Relaxed structures: Cs2KCrBr6

One point defect at a time was put into Cs2KCrBr6: Br vacancy; Cs vacancy; F interstitial. The perfect cell has 30 atoms. Its lattice was held, and the atoms relaxed.

Cs2KCrBr6 (Fm-3m), spin-polarized, relaxed in PBEsol:
{"group": "Fm-3m", "cell": {"a": 11.106}, "sites": [["Br", "24e", 0, 0, 0.2765], ["Cr", "4b", 0, 0, 0.5], ["Cs", "8c", 0.25, 0.25, 0.25], ["K", "4a", 0, 0, 0]]}

A neutral Br vacancy in Cs2KCrBr6 (Fm-3m), 30-atom cell, spin-polarized, relaxed in PBEsol:
29
Lattice="0 5.5528 -5.5528 0 5.5528 5.5528 16.6584 -5.5528 0" pbc="T T T"
Br 11.179 0 -3.071
Br 5.177 5.553 -3.082
Cs 2.776 2.776 -2.776
Cs 8.375 2.776 -2.776
Cs 13.906 2.776 -2.776
Br 0.08 5.553 -2.5
Br 11.179 -3.071 0
K 0.121 0 0
Cr 5.508 0 0
Br 8.117 0 0
K 11.162 0 0
Br 14.254 0 0
Br 5.177 2.471 0
Br 0.08 3.053 0
Br 11.179 3.071 0
Cr 0.085 5.553 0
Br 2.541 5.553 0
K 5.624 5.553 0
Br 8.689 5.553 0
Cr 11.191 5.553 0
Br 13.683 5.553 0
Br 0.08 8.053 0
Br 5.177 8.635 0
Br 0.08 5.553 2.5
Cs 2.776 2.776 2.776
Cs 8.375 2.776 2.776
Cs 13.906 2.776 2.776
Br 11.179 0 3.071
Br 5.177 5.553 3.082

A neutral Br vacancy in Cs2KCrBr6 (Fm-3m), 30-atom cell, spin-polarized, relaxed in r2SCAN:
29
Lattice="0 5.6298 -5.6298 0 5.6298 5.6298 16.8893 -5.6298 0" pbc="T T T"
Br 11.337 0 -3.116
Br 5.278 5.63 -3.11
Cs 2.836 2.815 -2.815
Cs 8.417 2.815 -2.815
Cs 14.074 2.815 -2.815
Br 0.081 5.63 -2.533
Br 11.337 -3.116 0
K 0.102 0 0
Cr 5.591 0 0
Br 8.273 0 0
K 11.327 0 0
Br 14.457 0 0
Br 5.278 2.52 0
Br 0.081 3.097 0
Br 11.337 3.116 0
Cr 0.085 5.63 0
Br 2.567 5.63 0
K 5.695 5.63 0
Br 8.807 5.63 0
Cr 11.343 5.63 0
Br 13.875 5.63 0
Br 0.081 8.162 0
Br 5.278 8.74 0
Br 0.081 5.63 2.533
Cs 2.836 2.815 2.815
Cs 8.417 2.815 2.815
Cs 14.074 2.815 2.815
Br 11.337 0 3.116
Br 5.278 5.63 3.11

A neutral Cs vacancy in Cs2KCrBr6 (Fm-3m), 30-atom cell, spin-polarized, relaxed in PBEsol:
29
Lattice="0 5.5528 -5.5528 0 5.5528 5.5528 16.6584 -5.5528 0" pbc="T T T"
Br 11.324 -0.145 -3.131
Br 6.217 5.808 -3.012
Cs 8.4 2.896 -2.877
Cs 13.964 2.739 -2.813
Cs 2.613 2.716 -2.642
Br 16.268 -0.089 -2.506
Br 7.971 -0.256 -0.415
Br 2.273 5.529 -0.258
Br 5.903 2.497 -0.181
Br 11.031 3.117 -0.223
Br 13.621 5.479 -0.21
Br 16.49 -2.554 -0.083
K 11.003 0.035 -0.053
Cr 16.522 -0.08 -0.045
Br 16.423 2.387 0.013
Cr 11.147 5.591 -0.041
Br 11.26 -3.053 0.126
K 5.394 5.606 0.105
Br 8.656 5.705 0.132
Br 14.05 -0.109 0.157
Cr 5.553 0.062 0.159
Br 5.342 8.73 0.506
Br 3.251 0.451 0.796
Br 0.009 5.472 2.419
Cs 8.487 2.908 2.554
Cs 13.888 2.663 2.772
Br 10.969 0.207 3.042
Br 4.982 5.36 3.339
K 0.28 5.44 5.52

A neutral F interstitial in Cs2KCrBr6 (Fm-3m), 30-atom cell, spin-polarized, relaxed in PBEsol:
31
Lattice="0 5.5528 -5.5528 0 5.5528 5.5528 16.6584 -5.5528 0" pbc="T T T"
Cs 2.74 2.947 -3.375
Br 5.836 4.494 -3.12
Br 11.347 -0.07 -3.044
Cs 8.6 2.348 -2.808
Cs 13.864 2.871 -2.727
Br 16.441 0.295 -2.517
Br 5.61 8.131 -0.549
Br 8.089 -0.568 -0.256
Br 2.391 6.018 -0.243
Br 13.698 5.511 -0.104
Br 11.151 -3.219 -0.046
Br 16.588 -2.109 0.016
Cr 5.583 -0.558 -0.003
K 11.115 -0.146 0.029
Cr 16.618 0.34 -0.027
Br 3.058 2.644 -0.007
Br 16.47 2.855 -0.035
K 5.446 4.983 -0.003
Cr 11.218 5.404 0.027
F 3.714 -0.624 0.145
K 0.901 0.371 0.07
Br 11.265 2.926 0.108
Br 14.145 0.29 0.152
Br 8.696 5.313 0.151
Br 5.814 1.785 0.566
Br 0.115 5.934 2.487
Cs 8.614 2.434 2.85
Cs 13.98 2.898 2.772
Br 11.066 -0.252 3.099
Br 5.326 5.635 3.14
Cs 2.59 3.305 3.252

A neutral F interstitial in Cs2KCrBr6 (Fm-3m), 30-atom cell, spin-polarized, relaxed in r2SCAN:
31
Lattice="0 5.6298 -5.6298 0 5.6298 5.6298 16.8893 -5.6298 0" pbc="T T T"
Cs 2.751 3.116 -3.382
Br 11.461 -0.09 -3.114
Br 5.914 4.697 -3.093
Cs 8.664 2.434 -2.88
Cs 14.067 2.893 -2.806
Br 16.753 0.237 -2.549
Br 5.904 8.24 -0.4
Br 2.471 6.024 -0.169
Br 8.276 -0.353 -0.109
Br 16.742 2.827 -0.07
Br 13.91 5.643 -0.084
Br 11.292 -3.229 -0.025
Br 16.769 -2.199 0.01
Cr 5.744 -0.556 0.036
K 11.317 -0.114 0.002
K 0.325 0.32 0
Cr 16.869 0.297 -0.034
Br 2.848 2.345 0.027
Br 11.463 3.002 0.02
K 5.54 5.09 0.024
Cr 11.375 5.513 -0.005
F 3.894 -0.738 0.118
Br 14.362 0.245 0.096
Br 8.838 5.386 0.072
Br 5.727 1.905 0.538
Br 0.108 5.97 2.496
Cs 8.69 2.571 2.844
Cs 14.128 2.902 2.793
Br 11.295 -0.145 3.111
Br 5.581 5.621 3.185
Cs 2.783 3.333 3.348
